Relaxed structures: CaNbO4

Films of CaNbO4 with (110) faces were cut to different thicknesses. Each has the bulk's composition, and bare surfaces. Indices refer to the conventional cell of the ordered crystal (P-1). The in-plane lattice was held at the bulk's, and all atoms relaxed.

CaNbO4 (P-1), relaxed in PBEsol (VASP):
{"group": "P-1", "cell": {"a": 5.275, "b": 5.386, "c": 6.367, "alpha": 71.26, "beta": 78.85, "gamma": 83.23}, "sites": [["Ca", "2i", 0.2039, 0.4282, 0.2341], ["Nb", "2i", 0.2709, 0.0791, 0.8516], ["O", "2i", 0.0154, 0.8035, 0.9275], ["O", "2i", 0.1742, 0.343, 0.6167], ["O", "2i", 0.4901, 0.0562, 0.3839], ["O", "2i", 0.4975, 0.7531, 0.0385]]}

The (110) surface of CaNbO4 (P-1), 3.7 Å film, relaxed in r2SCAN (VASP):
12
Lattice="6.4185 0.0042 0 -0.7118 7.0946 0 0 0 15.3854" pbc="T T F"
O 5.968 0.667 6.645
O 5.492 4.632 6.593
O 3.021 2.87 7.08
Ca 0.724 2.692 7.364
O 1.331 5.1 7.42
Nb -0.219 6.476 7.584
Nb 4.184 4.114 7.801
Ca 3.953 0.804 8.022
O 2.635 5.49 7.966
O 1.655 0.625 8.305
O 5.127 2.832 8.74
O 4.891 5.962 8.792

The (110) surface of CaNbO4 (P-1), 3.7 Å film, relaxed in PBEsol (VASP):
12
Lattice="6.3674 0.0001 0 -0.7106 7.0449 0 0 0 15.3854" pbc="T T F"
O 5.912 0.676 6.644
O 5.458 4.605 6.592
O 2.987 2.849 7.084
Ca 0.716 2.655 7.376
O 1.314 5.062 7.428
Nb -0.23 6.426 7.577
Nb 4.156 4.086 7.809
Ca 3.921 0.813 8.009
O 2.613 5.451 7.957
O 1.65 0.618 8.301
O 5.093 2.792 8.742
O 4.836 5.908 8.794

The (110) surface of CaNbO4 (P-1), 7.5 Å film, relaxed in r2SCAN (VASP):
24
Lattice="6.4185 0.0042 0 -0.7118 7.0946 0 0 0 19.1254" pbc="T T F"
O 6.181 0.664 6.524
O 5.693 4.548 6.926
O 1.597 5.166 7.188
Ca 0.901 2.731 7.348
O 3.231 2.932 7.445
Nb -0.006 6.494 7.473
O 2.925 5.595 7.59
Ca 4.177 0.789 7.999
O 1.879 0.625 8.153
Nb 4.29 4.216 8.179
O 5.146 6.183 8.826
O 5.565 2.777 8.971
O 3.788 4.214 10.154
O 4.208 0.808 10.299
Nb 5.064 2.775 10.946
O 1.056 6.362 10.973
Ca 5.176 6.202 11.127
O 0.01 1.391 11.535
Nb 2.941 0.492 11.652
O -0.296 4.054 11.681
Ca 2.034 4.256 11.777
O 1.338 1.82 11.938
O 3.66 2.443 12.199
O 3.172 6.326 12.601

The (110) surface of CaNbO4 (P-1), 7.5 Å film, relaxed in PBEsol (VASP):
24
Lattice="6.3674 0.0001 0 -0.7106 7.0449 0 0 0 19.1254" pbc="T T F"
O 6.111 0.677 6.52
O 5.649 4.514 6.919
O 1.576 5.134 7.176
Ca 0.879 2.699 7.346
O 3.179 2.913 7.455
Nb -0.029 6.445 7.455
O 2.89 5.551 7.595
Ca 4.136 0.79 8.01
O 1.864 0.613 8.142
Nb 4.253 4.188 8.19
O 5.086 6.136 8.826
O 5.52 2.749 8.963
O 3.755 4.187 10.162
O 4.189 0.799 10.3
Nb 5.021 2.747 10.935
O 1.043 6.322 10.984
Ca 5.139 6.145 11.115
O 0.017 1.384 11.531
Nb 2.936 0.49 11.67
O -0.272 4.022 11.67
Ca 2.028 4.236 11.78
O 1.331 1.801 11.949
O 3.626 2.421 12.207
O 3.164 6.258 12.605

The (110) surface of CaNbO4 (P-1), 11.2 Å film, relaxed in r2SCAN (VASP):
36
Lattice="6.4185 0.0042 0 -0.7118 7.0946 0 0 0 22.8654" pbc="T T F"
O 6.19 0.626 6.488
O 5.671 4.501 6.876
O 1.579 5.104 7.167
Ca 0.886 2.656 7.297
O 3.205 2.854 7.423
Nb -0.027 6.436 7.425
O 2.905 5.533 7.577
Nb 4.271 4.148 8.124
O 1.856 0.525 8.181
Ca 4.15 0.72 8.152
O 5.139 6.129 8.8
O 5.55 2.673 8.864
O 3.863 4.131 10.106
O 4.348 0.816 10.524
Nb 5.21 2.779 10.85
Ca 5.413 6.253 11.082
O 0.29 1.453 11.291
O -0.091 4.077 11.426
O 1.284 6.401 11.44
O 1.615 1.93 11.575
Ca 2.199 4.228 11.783
Nb 3.113 0.608 12.016
O 3.976 2.571 12.341
O 3.749 6.351 12.759
O 2.774 0.714 14.002
O 2.473 4.353 14.066
Ca 4.174 2.667 14.714
O 0.049 2.858 14.684
Nb 3.341 6.333 14.741
O 4.707 4.948 15.289
O 5.119 0.533 15.442
Nb 1.22 4.041 15.441
Ca 1.019 0.727 15.569
O -0.386 5.374 15.699
O 1.941 5.981 15.99
O 2.133 2.761 16.378

The (110) surface of CaNbO4 (P-1), 11.2 Å film, relaxed in PBEsol (VASP):
36
Lattice="6.3674 0.0001 0 -0.7106 7.0449 0 0 0 22.8654" pbc="T T F"
O 6.121 0.644 6.479
O 5.618 4.472 6.873
O 1.551 5.083 7.142
Ca 0.855 2.634 7.293
O 3.141 2.845 7.445
Nb -0.055 6.395 7.41
O 2.861 5.497 7.577
Nb 4.225 4.131 8.14
O 1.831 0.521 8.179
Ca 4.096 0.727 8.164
O 5.064 6.09 8.795
O 5.494 2.652 8.856
O 3.822 4.115 10.119
O 4.322 0.807 10.521
Nb 5.158 2.754 10.838
Ca 5.362 6.198 11.065
O 0.289 1.446 11.275
O -0.076 4.043 11.418
O 1.253 6.359 11.448
O 1.599 1.911 11.59
Ca 2.183 4.205 11.8
Nb 3.097 0.604 12.027
O 3.934 2.551 12.344
O 3.723 6.288 12.746
O 2.762 0.706 14.009
O 2.481 4.313 14.071
Ca 4.159 2.631 14.702
O 0.057 2.837 14.686
Nb 3.319 6.272 14.726
O 4.684 4.905 15.288
O 5.114 0.513 15.42
Nb 1.232 4.008 15.456
Ca 1.033 0.724 15.572
O -0.374 5.319 15.723
O 1.927 5.931 15.992
O 2.134 2.713 16.386
